Relaxed structures: PbHfO3

Hydrostatic pressure was applied to PbHfO3. The atoms and the lattice relaxed at each pressure.

PbHfO3 (Pm-3m), at 2 GPa, relaxed in PBE (VASP):
{"group": "Pm-3m", "cell": {"a": 4.136}, "sites": [["Hf", "1b", 0.5, 0.5, 0.5], ["O", "3c", 0, 0.5, 0.5], ["Pb", "1a", 0, 0, 0]]}

PbHfO3 (Pm-3m), at 4 GPa, relaxed in PBE (VASP):
{"group": "Pm-3m", "cell": {"a": 4.121}, "sites": [["Hf", "1b", 0.5, 0.5, 0.5], ["O", "3c", 0, 0.5, 0.5], ["Pb", "1a", 0, 0, 0]]}

PbHfO3 (Pm-3m), at 6 GPa, relaxed in PBE (VASP):
{"group": "Pm-3m", "cell": {"a": 4.106}, "sites": [["Hf", "1b", 0.5, 0.5, 0.5], ["O", "3c", 0, 0.5, 0.5], ["Pb", "1a", 0, 0, 0]]}
